Relaxed structures: InAl3N4

Biaxial strain was applied to InAl3N4 in the (001) plane. Positive strain is tensile. Indices refer to the conventional cell of the ordered crystal (Pm). The atoms and the rest of the lattice relaxed, so that the only stress is the imposed one.

InAl3N4 (Pm), +1.5% biaxial strain in the (001) plane, relaxed in PBE (VASP):
{"group": "Pm", "cell": {"a": 5.312, "b": 3.269, "c": 5.577, "beta": 90.3}, "sites": [["Al", "1a", 0.4989, 0, 0.8261], ["Al", "1b", 0.0023, 0.5, 0.667], ["Al", "1b", 0.4949, 0.5, 0.3401], ["In", "1a", 0.9959, 0, 0.1653], ["N", "1a", 0.1329, 0, 0.8034], ["N", "1a", 0.5833, 0, 0.1667], ["N", "1b", 0.141, 0.5, 0.3618], ["N", "1b", 0.6308, 0.5, 0.6696]]}

InAl3N4 (Pm), +3% biaxial strain in the (001) plane, relaxed in PBE (VASP):
{"group": "Pm", "cell": {"a": 5.39, "b": 3.317, "c": 5.525, "beta": 90.3}, "sites": [["Al", "1a", 0.4983, 0, 0.8259], ["Al", "1b", 0.0028, 0.5, 0.6673], ["Al", "1b", 0.4937, 0.5, 0.3395], ["In", "1a", 0.994, 0, 0.1671], ["N", "1a", 0.1336, 0, 0.8016], ["N", "1a", 0.584, 0, 0.1688], ["N", "1b", 0.142, 0.5, 0.3589], ["N", "1b", 0.6316, 0.5, 0.6708]]}

InAl3N4 (Pm), +4.5% biaxial strain in the (001) plane, relaxed in PBE (VASP):
{"group": "Pm", "cell": {"a": 5.469, "b": 3.366, "c": 5.477, "beta": 90.3}, "sites": [["Al", "1a", 0.4979, 0, 0.8258], ["Al", "1b", 0.0035, 0.5, 0.6675], ["Al", "1b", 0.4927, 0.5, 0.339], ["In", "1a", 0.9924, 0, 0.1689], ["N", "1a", 0.134, 0, 0.7999], ["N", "1a", 0.5846, 0, 0.1708], ["N", "1b", 0.1429, 0.5, 0.3561], ["N", "1b", 0.632, 0.5, 0.6719]]}

InAl3N4 (Pm), +4.5% biaxial strain in the (001) plane, other dimensions held, relaxed in PBE (VASP):
{"group": "Pm", "cell": {"a": 5.469, "b": 3.366, "c": 5.631, "beta": 90.32}, "sites": [["Al", "1a", 0.4983, 0, 0.8266], ["Al", "1b", 0.0035, 0.5, 0.6663], ["Al", "1b", 0.4931, 0.5, 0.3397], ["In", "1a", 0.9956, 0, 0.1672], ["N", "1a", 0.133, 0, 0.8026], ["N", "1a", 0.5844, 0, 0.1682], ["N", "1b", 0.1415, 0.5, 0.3595], ["N", "1b", 0.6306, 0.5, 0.6697]]}
